Relaxed structures: ZnSn2

In ZnSn2, one Zn atom in 8 was replaced by Li, Cu or Hg. All runs used one cell of 24 atoms, in which the atoms and the lattice relaxed.

ZnSn2 (Fm-3m), relaxed in LDA (our DFT code):
{"group": "Fm-3m", "cell": {"a": 6.569}, "sites": [["Sn", "8c", 0.25, 0.25, 0.25], ["Zn", "4a", 0, 0, 0]]}

ZnSn2 (Fm-3m), relaxed in BEEF-vdW (VASP):
{"group": "Fm-3m", "cell": {"a": 6.839}, "sites": [["Sn", "8c", 0.25, 0.25, 0.25], ["Zn", "4a", 0, 0, 0]]}

ZnSn2 (Fm-3m), relaxed in HSE06 (our DFT code):
{"group": "Fm-3m", "cell": {"a": 6.719}, "sites": [["Sn", "8c", 0.25, 0.25, 0.25], ["Zn", "4a", 0, 0, 0]]}

Li substituting for Zn in ZnSn2 (Fm-3m), 1 in 8, relaxed in r2SCAN (our DFT code):
{"group": "Fm-3m", "cell": {"a": 13.34}, "sites": [["Li", "4a", 0, 0, 0], ["Sn", "32f", 0.1239, 0.1239, 0.1239], ["Sn", "32f", 0.1263, 0.1263, 0.3737], ["Zn", "4b", 0, 0, 0.5], ["Zn", "24d", 0, 0.25, 0.25]]}

Li substituting for Zn in ZnSn2 (Fm-3m), 1 in 8, relaxed in PBEsol (GPAW):
{"group": "Fm-3m", "cell": {"a": 13.226}, "sites": [["Li", "4a", 0, 0, 0], ["Sn", "32f", 0.1239, 0.1239, 0.1239], ["Sn", "32f", 0.1261, 0.1261, 0.3739], ["Zn", "4b", 0, 0, 0.5], ["Zn", "24d", 0, 0.25, 0.25]]}

Li substituting for Zn in ZnSn2 (Fm-3m), 1 in 8, relaxed in LDA (our DFT code):
{"group": "Fm-3m", "cell": {"a": 13.104}, "sites": [["Li", "4a", 0, 0, 0], ["Sn", "32f", 0.1237, 0.1237, 0.1237], ["Sn", "32f", 0.1261, 0.1261, 0.3739], ["Zn", "4b", 0, 0, 0.5], ["Zn", "24d", 0, 0.25, 0.25]]}

Li substituting for Zn in ZnSn2 (Fm-3m), 1 in 8, relaxed in BEEF-vdW (VASP):
{"group": "Fm-3m", "cell": {"a": 13.634}, "sites": [["Li", "4a", 0, 0, 0], ["Sn", "32f", 0.1234, 0.1234, 0.1234], ["Sn", "32f", 0.1262, 0.1262, 0.3738], ["Zn", "4b", 0, 0, 0.5], ["Zn", "24d", 0, 0.25, 0.25]]}

Li substituting for Zn in ZnSn2 (Fm-3m), 1 in 8, relaxed in r2SCAN+SOC (our DFT code):
{"group": "Fm-3m", "cell": {"a": 13.339}, "sites": [["Li", "4a", 0, 0, 0], ["Sn", "32f", 0.124, 0.124, 0.124], ["Sn", "32f", 0.1262, 0.1262, 0.3738], ["Zn", "4b", 0, 0, 0.5], ["Zn", "24d", 0, 0.25, 0.25]]}

Li substituting for Zn in ZnSn2 (Fm-3m), 1 in 8, relaxed in HSE06 (our DFT code):
{"group": "Fm-3m", "cell": {"a": 13.396}, "sites": [["Li", "4a", 0, 0, 0], ["Sn", "32f", 0.1234, 0.1234, 0.1234], ["Sn", "32f", 0.1263, 0.1263, 0.3737], ["Zn", "4b", 0, 0, 0.5], ["Zn", "24d", 0, 0.25, 0.25]]}

Cu substituting for Zn in ZnSn2 (Fm-3m), 1 in 8, relaxed in r2SCAN (our DFT code):
{"group": "Fm-3m", "cell": {"a": 13.313}, "sites": [["Cu", "4a", 0, 0, 0], ["Sn", "32f", 0.1222, 0.1222, 0.1222], ["Sn", "32f", 0.1249, 0.1249, 0.3751], ["Zn", "4b", 0, 0, 0.5], ["Zn", "24d", 0, 0.25, 0.25]]}

Cu substituting for Zn in ZnSn2 (Fm-3m), 1 in 8, relaxed in PBEsol (GPAW):
{"group": "Fm-3m", "cell": {"a": 13.201}, "sites": [["Cu", "4a", 0, 0, 0], ["Sn", "32f", 0.1224, 0.1224, 0.1224], ["Sn", "32f", 0.1251, 0.1251, 0.3749], ["Zn", "4b", 0, 0, 0.5], ["Zn", "24d", 0, 0.25, 0.25]]}

Cu substituting for Zn in ZnSn2 (Fm-3m), 1 in 8, relaxed in LDA (our DFT code):
{"group": "Fm-3m", "cell": {"a": 13.081}, "sites": [["Cu", "4a", 0, 0, 0], ["Sn", "32f", 0.1223, 0.1223, 0.1223], ["Sn", "32f", 0.1251, 0.1251, 0.3749], ["Zn", "4b", 0, 0, 0.5], ["Zn", "24d", 0, 0.25, 0.25]]}

Cu substituting for Zn in ZnSn2 (Fm-3m), 1 in 8, relaxed in BEEF-vdW (VASP):
{"group": "Fm-3m", "cell": {"a": 13.612}, "sites": [["Cu", "4a", 0, 0, 0], ["Sn", "32f", 0.1222, 0.1222, 0.1222], ["Sn", "32f", 0.1251, 0.1251, 0.3749], ["Zn", "4b", 0, 0, 0.5], ["Zn", "24d", 0, 0.25, 0.25]]}

Cu substituting for Zn in ZnSn2 (Fm-3m), 1 in 8, relaxed in r2SCAN+SOC (our DFT code):
{"group": "Fm-3m", "cell": {"a": 13.31}, "sites": [["Cu", "4a", 0, 0, 0], ["Sn", "32f", 0.1221, 0.1221, 0.1221], ["Sn", "32f", 0.125, 0.125, 0.375], ["Zn", "4b", 0, 0, 0.5], ["Zn", "24d", 0, 0.25, 0.25]]}

Cu substituting for Zn in ZnSn2 (Fm-3m), 1 in 8, relaxed in HSE06 (our DFT code):
{"group": "Fm-3m", "cell": {"a": 13.377}, "sites": [["Cu", "4a", 0, 0, 0], ["Sn", "32f", 0.1222, 0.1222, 0.1222], ["Sn", "32f", 0.1249, 0.1249, 0.3751], ["Zn", "4b", 0, 0, 0.5], ["Zn", "24d", 0, 0.25, 0.25]]}

Hg substituting for Zn in ZnSn2 (Fm-3m), 1 in 8, relaxed in r2SCAN (our DFT code):
{"group": "Fm-3m", "cell": {"a": 13.459}, "sites": [["Hg", "4a", 0, 0, 0], ["Sn", "32f", 0.1244, 0.1244, 0.3756], ["Sn", "32f", 0.1294, 0.1294, 0.1294], ["Zn", "4b", 0, 0, 0.5], ["Zn", "24d", 0, 0.25, 0.25]]}

Hg substituting for Zn in ZnSn2 (Fm-3m), 1 in 8, relaxed in PBEsol (GPAW):
{"group": "Fm-3m", "cell": {"a": 13.341}, "sites": [["Hg", "4a", 0, 0, 0], ["Sn", "32f", 0.1242, 0.1242, 0.3758], ["Sn", "32f", 0.1295, 0.1295, 0.1295], ["Zn", "4b", 0, 0, 0.5], ["Zn", "24d", 0, 0.25, 0.25]]}

Hg substituting for Zn in ZnSn2 (Fm-3m), 1 in 8, relaxed in LDA (our DFT code):
{"group": "Fm-3m", "cell": {"a": 13.219}, "sites": [["Hg", "4a", 0, 0, 0], ["Sn", "32f", 0.1242, 0.1242, 0.3758], ["Sn", "32f", 0.1294, 0.1294, 0.1294], ["Zn", "4b", 0, 0, 0.5], ["Zn", "24d", 0, 0.25, 0.25]]}

Hg substituting for Zn in ZnSn2 (Fm-3m), 1 in 8, relaxed in BEEF-vdW (VASP):
{"group": "Fm-3m", "cell": {"a": 13.776}, "sites": [["Hg", "4a", 0, 0, 0], ["Sn", "32f", 0.1245, 0.1245, 0.3755], ["Sn", "32f", 0.1297, 0.1297, 0.1297], ["Zn", "4b", 0, 0, 0.5], ["Zn", "24d", 0, 0.25, 0.25]]}

Hg substituting for Zn in ZnSn2 (Fm-3m), 1 in 8, relaxed in r2SCAN+SOC (our DFT code):
{"group": "Fm-3m", "cell": {"a": 13.452}, "sites": [["Hg", "4a", 0, 0, 0], ["Sn", "32f", 0.1244, 0.1244, 0.3756], ["Sn", "32f", 0.1292, 0.1292, 0.1292], ["Zn", "4b", 0, 0, 0.5], ["Zn", "24d", 0, 0.25, 0.25]]}

Hg substituting for Zn in ZnSn2 (Fm-3m), 1 in 8, relaxed in HSE06 (our DFT code):
{"group": "Fm-3m", "cell": {"a": 13.516}, "sites": [["Hg", "4a", 0, 0, 0], ["Sn", "32f", 0.1243, 0.1243, 0.3757], ["Sn", "32f", 0.129, 0.129, 0.129], ["Zn", "4b", 0, 0, 0.5], ["Zn", "24d", 0, 0.25, 0.25]]}
